Relaxed structures: GdSn2

Films of GdSn2 were cut with (001), (010) or (110) faces. Each has the bulk's composition, and bare surfaces. The in-plane lattice was held at the bulk's, and all atoms relaxed.

GdSn2 (Cmcm), spin-polarized, relaxed in PBEsol (VASP):
{"group": "Cmcm", "cell": {"a": 4.421, "b": 16.139, "c": 4.309}, "sites": [["Gd", "4c", 0, 0.0982, 0.75], ["Sn", "4c", 0, 0.2516, 0.25], ["Sn", "4c", 0, 0.4361, 0.75]]}

GdSn2 (Cmcm), spin-polarized, relaxed in r2SCAN (VASP):
{"group": "Cmcm", "cell": {"a": 4.436, "b": 16.683, "c": 4.345}, "sites": [["Gd", "4c", 0, 0.1005, 0.25], ["Sn", "4c", 0, 0.2524, 0.75], ["Sn", "4c", 0, 0.4397, 0.25]]}

The (010) surface of GdSn2 (Cmcm), 8.1 Å film, spin-polarized, relaxed in PBEsol (VASP):
6
Lattice="4.3092 0 0 0 4.4207 0 0 0 19.0077" pbc="T T F"
Sn 3.232 2.21 6.637
Gd 1.077 0 7.004
Sn 3.232 0 9.528
Sn 1.077 2.21 9.48
Gd 3.232 2.21 12.003
Sn 1.077 0 12.371

The (010) surface of GdSn2 (Cmcm), 8.1 Å film, spin-polarized, relaxed in r2SCAN (VASP):
6
Lattice="4.3455 0 0 0 4.4366 0 0 0 19.0077" pbc="T T F"
Sn 3.259 2.218 6.534
Gd 1.086 0 6.96
Sn 3.259 0 9.531
Sn 1.086 2.218 9.477
Gd 3.259 2.218 12.048
Sn 1.086 0 12.474
